Rb2SbF5 (Cmcm)

The starting structure is a calculated one from the Materials Cloud three-dimensional crystals database, as copied in the data set Massive Atomic Diversity.

Method
r2SCAN: meta-GGA DFT (our DFT code), gave the structure
G0W0@r2SCAN: many-body GW (VASP), at the r2SCAN geometry

Computing times, on virtual CPUs of a shared AMD EPYC server
Method | k-points | One run
r2SCAN (our DFT code) | 4×4×4 | 62 s on 1 CPU
r2SCAN+SOC (our DFT code) | 4×4×4 | 2.8 min on 8 CPUs
TPSSh (VASP) | 3×3×2 | not given
HSE06 (VASP) | 3×3×2 | not given
G0W0@r2SCAN (VASP) | 2×2×2 | not given
evGW@r2SCAN (VASP) | 2×2×2 | not given
G0W0+BSE (VASP) | 3×3×3 | not given
One run is the wall time to compute the 16-atom cell from scratch, at fixed geometry with those k-points, plus any analysis of its bands, orbitals and charges, which differs between methods. The time of a method with +BSE in its name includes its semilocal bands and screening, but not the run whose gap it borrows.

The G0W0@r2SCAN k-mesh misses a band edge, which was reached by a step of 0.16 eV along the r2SCAN bands. Spin-orbit coupling is left out of the properties listed below, though the crystal holds Sb.

Structure
The crystal is orthorhombic (Cmcm). Its primitive cell in POSCAR format:
Rb2SbF5
1.0
3.2004 -6.8357 0
3.2004 6.8357 0
0 0 6.8192
F Rb Sb
10 4 2
Direct
0.7327 0.2673 0.75
0.2673 0.7327 0.25
0.849 0.6145 0.5417
0.151 0.3855 0.4583
0.151 0.3855 0.0417
0.849 0.6145 0.9583
0.6145 0.849 0.4583
0.3855 0.151 0.5417
0.3855 0.151 0.9583
0.6145 0.849 0.0417
0.9428 0.0572 0.75
0.0572 0.9428 0.25
0.2585 0.7415 0.75
0.7415 0.2585 0.25
0.5891 0.4109 0.75
0.4109 0.5891 0.25

Stability
At 0 K, r2SCAN finds no imaginary vibration at the zone centre, though PBEsol in our DFT code finds a vibration that is very soft or unstable.

Properties
Band gap (eV): r2SCAN gives 5.33, G0W0@r2SCAN gives 7.86
Formation energy (eV/atom): r2SCAN gives −2.830
Volume per atom (Å³): r2SCAN gives 18.65
Mean static permittivity: r2SCAN gives 6.9

In r2SCAN the gap is indirect; the valence edge is mainly F p and Sb s. evGW@r2SCAN tends to overestimate gaps. The self-consistent evGW@r2SCAN in the program VASP gives a band gap of 8.58 eV. Local-orbital LDA in the program CP2K disagrees on the volume per atom, giving 17.27 Å³. Excitons were added by the Bethe-Salpeter equation (G0W0+BSE, in VASP), on PBEsol bands moved rigidly to the gap of G0W0@r2SCAN. In tests, such excitons' binding energies lay up to 35% above those of published calculations. The ions are held still. In a polar crystal their screening weakens the real binding, at times severalfold if it is well under 1 eV. The equation's k-mesh and limited bands can put its refractive index 5% off, or 10% near the absorption edge. Too narrow a borrowed gap puts the excitons too low by as much, and an index too high. In G0W0+BSE, the lowest direct exciton's binding energy is 1.73 eV, the lowest bright exciton's energy is 6.25 eV and the mean refractive index at 589 nm is 1.57. The binding energy counts from the smallest direct gap, and that exciton is bright.